Relaxed structures: Zr4TiN5

The amount of Hf in Zr4TiN5 was varied, by putting it in place of one Zr atom (site 2 of 2) in cells of 30 and 10 atoms. In each cell the atoms and the lattice relaxed.

Hf substituting for Zr (site 2 of 2) in Zr4TiN5 (R-3m), 8.33% Hf, relaxed in r2SCAN (VASP):
30
Lattice="-0.0013 5.5419 0.0007 4.7975 2.7699 0.0015 -1.6021 -0.925 -13.0237" pbc="T T T"
N 3.195 1.844 -13.018
Zr 0.003 0.002 -11.688
Zr 1.592 2.772 -11.687
Zr 3.195 5.535 -11.686
N 1.626 0.939 -10.318
N -0.031 3.709 -10.318
N 3.195 3.66 -10.318
Zr -0.002 1.845 -9.006
Hf 3.196 1.845 -9.009
Zr 1.596 4.617 -9.005
N -0.034 -0.02 -7.713
N 1.629 2.752 -7.712
N 3.196 5.577 -7.711
Ti 1.598 0.923 -6.509
Ti -0.004 3.695 -6.51
Ti 3.197 3.691 -6.509
N -0.002 1.846 -5.346
N 3.198 1.846 -5.333
N 1.597 4.617 -5.345
Zr 0.002 0.001 -4.019
Zr 1.595 2.772 -4.022
Zr 3.197 5.537 -4.021
N 1.598 0.923 -2.678
N -0.001 3.694 -2.679
N 3.197 3.694 -2.678
Zr -0.001 1.85 -1.326
Zr 3.195 1.845 -1.329
Zr 1.6 4.616 -1.325
N 1.599 2.771 0.002
N 3.198 5.541 0.003

Hf substituting for Zr (site 2 of 2) in Zr4TiN5 (R-3m), 8.33% Hf, relaxed in PBEsol (VASP):
30
Lattice="-0.0017 5.5015 0.0009 4.7619 2.7493 0.0018 -1.5909 -0.9185 -12.9302" pbc="T T T"
N -0.004 1.832 -12.928
N 3.17 1.83 -12.924
N 1.583 4.582 -12.927
Zr 0.001 0.001 -11.603
Zr 1.58 2.751 -11.601
Zr 3.171 5.495 -11.601
N 1.608 0.929 -10.247
N 3.171 3.638 -10.247
N -0.027 3.679 -10.248
Zr -0.003 1.832 -8.94
Hf 3.172 1.831 -8.94
Zr 1.583 4.583 -8.939
N -0.029 -0.016 -7.645
N 1.611 2.734 -7.644
N 3.172 5.529 -7.643
Ti 1.584 0.914 -6.464
Ti -0.001 3.666 -6.465
Ti 3.173 3.667 -6.464
N -0.002 1.833 -5.312
N 3.174 1.832 -5.303
N 1.584 4.583 -5.311
Zr 0.001 0.001 -3.992
Zr 1.583 2.751 -3.993
Zr 3.172 5.497 -3.992
N 1.587 0.916 -2.661
N -0.002 3.667 -2.661
N 3.173 3.666 -2.66
Zr -0.001 1.835 -1.319
Zr 3.172 1.831 -1.321
Zr 1.587 4.583 -1.318

Hf substituting for Zr (site 2 of 2) in Zr4TiN5 (R-3m), 25% Hf, relaxed in r2SCAN (VASP):
10
Lattice="1.5967 2.7656 0 -1.5967 2.7656 0 0 -1.8437 12.9935" pbc="T T T"
N 0 0 0.001
Zr 0 3.687 1.337
N 0 1.844 2.747
Hf 0 0 4.01
N 0 3.687 5.255
Ti 0 1.844 6.509
N 0 0 7.648
Zr 0 3.687 8.965
N 0 1.844 10.323
Zr 0 0 11.675

Hf substituting for Zr (site 2 of 2) in Zr4TiN5 (R-3m), 25% Hf, relaxed in PBEsol (VASP):
10
Lattice="1.5857 2.7464 0 -1.5857 2.7464 0 0 -1.831 12.8986" pbc="T T T"
N 0 0 0.004
Zr 0 3.662 1.33
N 0 1.831 2.715
Hf 0 0 3.984
N 0 3.662 5.236
Ti 0 1.831 6.455
N 0 0 7.588
Zr 0 3.662 8.901
N 0 1.831 10.245
Zr 0 0 11.586
